Relaxed structures: Cd2HgZnS4

In Cd2HgZnS4, one Hg atom in 4 was replaced by Al or Ag. All runs used one cell of 32 atoms, in which the atoms and the lattice relaxed.

Al substituting for Hg in Cd2HgZnS4 (P3m1), 1 in 4, relaxed in PBEsol (GPAW):
{"group": "P3m1", "cell": {"a": 8.062, "c": 13.249}, "sites": [["Al", "1a", 0, 0, 0.742], ["Cd", "1b", "1/3", "2/3", 0.009], ["Cd", "1c", "2/3", "1/3", 0.254], ["Cd", "3d", 0.1652, 0.3304, 0.2587], ["Cd", "3d", 0.3288, 0.1644, 0.9965], ["Hg", "3d", 0.0091, 0.5046, 0.7371], ["S", "1a", 0, 0, 0.5655], ["S", "1b", "1/3", "2/3", 0.3227], ["S", "1b", "1/3", "2/3", 0.82], ["S", "1c", "2/3", "1/3", 0.0612], ["S", "3d", 0.0014, 0.5007, 0.5464], ["S", "3d", 0.1649, 0.3298, 0.0695], ["S", "3d", 0.3062, 0.1531, 0.8037], ["S", "3d", 0.334, 0.167, 0.3281], ["Zn", "1b", "1/3", "2/3", 0.4968], ["Zn", "3d", 0.3365, 0.1682, 0.5029]]}

Ag substituting for Hg in Cd2HgZnS4 (P3m1), 1 in 4, spin-polarized, relaxed in PBEsol (GPAW):
{"group": "P3m1", "cell": {"a": 8.022, "c": 13.319}, "sites": [["Ag", "1a", 0, 0, 0.7378], ["Cd", "1b", "1/3", "2/3", 0.0002], ["Cd", "1c", "2/3", "1/3", 0.2566], ["Cd", "3d", 0.1665, 0.333, 0.2574], ["Cd", "3d", 0.3335, 0.1668, 0.9982], ["Hg", "3d", 0.5022, 0.0044, 0.7385], ["S", "1a", 0, 0, 0.5508], ["S", "1b", "1/3", "2/3", 0.3266], ["S", "1b", "1/3", "2/3", 0.8121], ["S", "1c", "2/3", "1/3", 0.0683], ["S", "3d", 0.1664, 0.3327, 0.0691], ["S", "3d", 0.3241, 0.1621, 0.8108], ["S", "3d", 0.334, 0.167, 0.3261], ["S", "3d", 0.5002, 0.0005, 0.5485], ["Zn", "1b", "1/3", "2/3", 0.501], ["Zn", "3d", 0.3278, 0.1639, 0.5003]]}
